Relaxed structures: MnNbBr6

In MnNbBr6, every Br atom was replaced by Cl or I. Each began in the structure of MnNbBr6, and the atoms and the lattice relaxed within its symmetry.

MnNbCl6 (P-31m), held on the lattice of MnNbBr6, spin-polarized, relaxed in rev-vdW-DF2 (VASP):
{"group": "P-31m", "cell": {"a": 6.574, "c": 6.106}, "sites": [["Cl", "6k", 0, 0.2969, 0.2358], ["Mn", "1b", 0, 0, 0.5], ["Nb", "1a", 0, 0, 0]]}
